Relaxed structures from a DFT study of Ge (Fd-3m) with Te on 3.12% of the Ge sites (1.4×10²¹ cm⁻³); periodic array of neutral dopants, at the undoped r2SCAN lattice

They can include metastable forms, forms that only their symmetry keeps from distorting, and reference structures, such as a clean host or a free molecule. Many lattices were held, and may come from another functional.

A doped cell (Ge31Te), relaxed in r2SCAN on the undoped crystal's lattice:
{"group": "I-43m", "cell": {"a": 11.353}, "sites": [["Ge", "6b", 0, 0, 0.5], ["Ge", "8c", 0.1389, 0.1389, 0.8611], ["Ge", "24g", 0.0021, 0.2529, 0.2529], ["Ge", "24g", 0.124, 0.124, 0.3756], ["Te", "2a", 0, 0, 0]]}
